Computed properties of Pt4Ag6LiAu (I4/mmm)

This crystal was built from Pt2Pd3Cu (P4/mmm) by replacing 50% of the Cu by Li in an ordered pattern, then replacing Cu by Au, then replacing Pd by Ag.

Method
The geometry is from PBEsol (our DFT code, 420 eV cutoff) under symmetry constraints. Values from the hybrid HSE06 (our DFT code) and the machine-learned potential MACE-MPA-0 follow a separate relaxation.

Computing times, on virtual CPUs of a shared AMD EPYC server
Method | k-points | One run
PBEsol (our DFT code) | 7×7×7 | 63 s on 1 CPU
r2SCAN (our DFT code) | 7×7×7 | 57 s on 1 CPU
TM (VASP) | 7×7×7 | not given
HSE06 (our DFT code) | 7×7×7 | 57 s on 16 CPUs
HSE12s (our DFT code) | 7×7×7 | 49 s on 16 CPUs
MACE-MPA-0 | n/a | under 1 s on 1 CPU
One run is the wall time to compute the 12-atom cell from scratch, at fixed geometry with those k-points, plus any analysis of its bands, orbitals and charges, which differs between methods.

HSE06 tends to make a metal's bands too wide and its moments too large, so a GGA is often nearer to measurement. The density of states is a broadened average over interpolated bands, and can be 20% or more from the value at the Fermi level itself.

Properties
Formation energy (eV/atom): PBEsol gives −0.059, HSE06 gives −0.086, MACE-MPA-0 gives −0.068
Volume per atom (Å³): PBEsol gives 15.72, HSE06 gives 16.30, MACE-MPA-0 gives 16.71
Bulk modulus (GPa): PBEsol gives 154, MACE-MPA-0 gives 112
Density of states within 0.4 eV of E_F (states/eV per atom): PBEsol gives 0.48, HSE06 gives 0.28
Shear modulus (GPa): PBEsol gives 46, MACE-MPA-0 gives 40
Debye temperature from elasticity (K): PBEsol gives 239, MACE-MPA-0 gives 224

It has no band gap in PBEsol. It has none in HSE06 or HSE12s either. With 10×10×10 k-points in place of 7×7×7, PBEsol gives a density of states within 0.4 eV of E_F of 0.53 states/eV per atom.

Stability
At 0 K, PBEsol finds no imaginary vibration at the zone centre.

Structure
{"space_group": "I4/mmm (No. 139)", "abc_angstrom": [3.924, 3.924, 24.505], "angles": [90, 90, 90], "sites": [["Li", "2b", 0, 0, 0.5], ["Au", "2a", 0, 0, 0], ["Ag", "4d", 0, 0.5, 0.25], ["Ag", "8g", 0, 0.5, 0.0832], ["Pt", "4e", 0, 0, 0.3333], ["Pt", "4e", 0, 0, 0.1659]]}